Relaxed structures: Sc2HfInC

In Sc2HfInC, every In atom was replaced by Ga, Cd or Sn. Each began in the structure of Sc2HfInC, and the atoms and the lattice relaxed within its symmetry.

Sc2HfInC (P4/mmm), relaxed in PBEsol (our DFT code):
{"group": "P4/mmm", "cell": {"a": 4.481, "c": 4.483}, "sites": [["C", "1b", 0, 0, 0.5], ["Hf", "1a", 0, 0, 0], ["In", "1c", 0.5, 0.5, 0], ["Sc", "2e", 0, 0.5, 0.5]]}

Sc2HfInC (P4/mmm), relaxed in LDA (VASP):
{"group": "P4/mmm", "cell": {"a": 4.44, "c": 4.447}, "sites": [["C", "1b", 0, 0, 0.5], ["Hf", "1a", 0, 0, 0], ["In", "1c", 0.5, 0.5, 0], ["Sc", "2e", 0, 0.5, 0.5]]}

Sc2HfInC (P4/mmm), relaxed in OFR2 (VASP):
{"group": "P4/mmm", "cell": {"a": 4.5, "c": 4.489}, "sites": [["C", "1b", 0, 0, 0.5], ["Hf", "1a", 0, 0, 0], ["In", "1c", 0.5, 0.5, 0], ["Sc", "2e", 0, 0.5, 0.5]]}

Sc2HfInC (P4/mmm), relaxed in HSE06 (our DFT code):
{"group": "P4/mmm", "cell": {"a": 4.516, "c": 4.519}, "sites": [["C", "1b", 0, 0, 0.5], ["Hf", "1a", 0, 0, 0], ["In", "1c", 0.5, 0.5, 0], ["Sc", "2e", 0, 0.5, 0.5]]}

Sc2HfGaC (P4/mmm), relaxed in LDA (VASP):
{"group": "P4/mmm", "cell": {"a": 4.359, "c": 4.398}, "sites": [["C", "1b", 0, 0, 0.5], ["Ga", "1c", 0.5, 0.5, 0], ["Hf", "1a", 0, 0, 0], ["Sc", "2e", 0, 0.5, 0.5]]}

Sc2HfGaC (P4/mmm), relaxed in r2SCAN (our DFT code):
{"group": "P4/mmm", "cell": {"a": 4.435, "c": 4.458}, "sites": [["C", "1b", 0, 0, 0.5], ["Ga", "1c", 0.5, 0.5, 0], ["Hf", "1a", 0, 0, 0], ["Sc", "2e", 0, 0.5, 0.5]]}

Sc2HfGaC (P4/mmm), relaxed in OFR2 (VASP):
{"group": "P4/mmm", "cell": {"a": 4.415, "c": 4.436}, "sites": [["C", "1b", 0, 0, 0.5], ["Ga", "1c", 0.5, 0.5, 0], ["Hf", "1a", 0, 0, 0], ["Sc", "2e", 0, 0.5, 0.5]]}

Sc2HfGaC (P4/mmm), relaxed in HSE06 (our DFT code):
{"group": "P4/mmm", "cell": {"a": 4.433, "c": 4.467}, "sites": [["C", "1b", 0, 0, 0.5], ["Ga", "1c", 0.5, 0.5, 0], ["Hf", "1a", 0, 0, 0], ["Sc", "2e", 0, 0.5, 0.5]]}

Sc2HfCdC (P4/mmm), relaxed in LDA (VASP):
{"group": "P4/mmm", "cell": {"a": 4.438, "c": 4.452}, "sites": [["C", "1b", 0, 0, 0.5], ["Cd", "1c", 0.5, 0.5, 0], ["Hf", "1a", 0, 0, 0], ["Sc", "2e", 0, 0.5, 0.5]]}

Sc2HfCdC (P4/mmm), relaxed in r2SCAN (our DFT code):
{"group": "P4/mmm", "cell": {"a": 4.521, "c": 4.522}, "sites": [["C", "1b", 0, 0, 0.5], ["Cd", "1c", 0.5, 0.5, 0], ["Hf", "1a", 0, 0, 0], ["Sc", "2e", 0, 0.5, 0.5]]}

Sc2HfCdC (P4/mmm), relaxed in OFR2 (VASP):
{"group": "P4/mmm", "cell": {"a": 4.498, "c": 4.497}, "sites": [["C", "1b", 0, 0, 0.5], ["Cd", "1c", 0.5, 0.5, 0], ["Hf", "1a", 0, 0, 0], ["Sc", "2e", 0, 0.5, 0.5]]}

Sc2HfCdC (P4/mmm), relaxed in HSE06 (our DFT code):
{"group": "P4/mmm", "cell": {"a": 4.518, "c": 4.537}, "sites": [["C", "1b", 0, 0, 0.5], ["Cd", "1c", 0.5, 0.5, 0], ["Hf", "1a", 0, 0, 0], ["Sc", "2e", 0, 0.5, 0.5]]}

Sc2HfSnC (P4/mmm), relaxed in LDA (VASP):
{"group": "P4/mmm", "cell": {"a": 4.432, "c": 4.428}, "sites": [["C", "1b", 0, 0, 0.5], ["Hf", "1a", 0, 0, 0], ["Sc", "2e", 0, 0.5, 0.5], ["Sn", "1c", 0.5, 0.5, 0]]}

Sc2HfSnC (P4/mmm), relaxed in r2SCAN (our DFT code):
{"group": "P4/mmm", "cell": {"a": 4.514, "c": 4.49}, "sites": [["C", "1b", 0, 0, 0.5], ["Hf", "1a", 0, 0, 0], ["Sc", "2e", 0, 0.5, 0.5], ["Sn", "1c", 0.5, 0.5, 0]]}

Sc2HfSnC (P4/mmm), relaxed in OFR2 (VASP):
{"group": "P4/mmm", "cell": {"a": 4.492, "c": 4.469}, "sites": [["C", "1b", 0, 0, 0.5], ["Hf", "1a", 0, 0, 0], ["Sc", "2e", 0, 0.5, 0.5], ["Sn", "1c", 0.5, 0.5, 0]]}

Sc2HfSnC (P4/mmm), relaxed in HSE06 (our DFT code):
{"group": "P4/mmm", "cell": {"a": 4.502, "c": 4.499}, "sites": [["C", "1b", 0, 0, 0.5], ["Hf", "1a", 0, 0, 0], ["Sc", "2e", 0, 0.5, 0.5], ["Sn", "1c", 0.5, 0.5, 0]]}

Sc2HfCdC (P4/mmm), held on the lattice of Sc2HfInC, relaxed in PBEsol (our DFT code):
{"group": "P4/mmm", "cell": {"a": 4.481, "c": 4.483}, "sites": [["C", "1b", 0, 0, 0.5], ["Cd", "1c", 0.5, 0.5, 0], ["Hf", "1a", 0, 0, 0], ["Sc", "2e", 0, 0.5, 0.5]]}

Sc2HfCdC (P4/mmm), held on the lattice of Sc2HfInC, relaxed in LDA (VASP):
{"group": "P4/mmm", "cell": {"a": 4.44, "c": 4.447}, "sites": [["C", "1b", 0, 0, 0.5], ["Cd", "1c", 0.5, 0.5, 0], ["Hf", "1a", 0, 0, 0], ["Sc", "2e", 0, 0.5, 0.5]]}

Sc2HfCdC (P4/mmm), held on the lattice of Sc2HfInC, relaxed in r2SCAN (our DFT code):
{"group": "P4/mmm", "cell": {"a": 4.523, "c": 4.511}, "sites": [["C", "1b", 0, 0, 0.5], ["Cd", "1c", 0.5, 0.5, 0], ["Hf", "1a", 0, 0, 0], ["Sc", "2e", 0, 0.5, 0.5]]}

Sc2HfCdC (P4/mmm), held on the lattice of Sc2HfInC, relaxed in OFR2 (VASP):
{"group": "P4/mmm", "cell": {"a": 4.5, "c": 4.489}, "sites": [["C", "1b", 0, 0, 0.5], ["Cd", "1c", 0.5, 0.5, 0], ["Hf", "1a", 0, 0, 0], ["Sc", "2e", 0, 0.5, 0.5]]}

Sc2HfCdC (P4/mmm), held on the lattice of Sc2HfInC, relaxed in HSE06 (our DFT code):
{"group": "P4/mmm", "cell": {"a": 4.516, "c": 4.519}, "sites": [["C", "1b", 0, 0, 0.5], ["Cd", "1c", 0.5, 0.5, 0], ["Hf", "1a", 0, 0, 0], ["Sc", "2e", 0, 0.5, 0.5]]}
